Relaxed structures: NiPt

In NiPt, every Ni atom was replaced by Al, Fe, Mo or Ir. Each began in the structure of NiPt, and the atoms and the lattice relaxed within its symmetry.

MoPt (Pm-3m), unstable to distortion according to a learned potential, relaxed in PBEsol (GPAW):
{"group": "Pm-3m", "cell": {"a": 3.14}, "sites": [["Mo", "1b", 0.5, 0.5, 0.5], ["Pt", "1a", 0, 0, 0]]}

AlPt (Pm-3m), held on the lattice of NiPt, relaxed in PBEsol (GPAW):
{"group": "Pm-3m", "cell": {"a": 2.945}, "sites": [["Al", "1b", 0.5, 0.5, 0.5], ["Pt", "1a", 0, 0, 0]]}
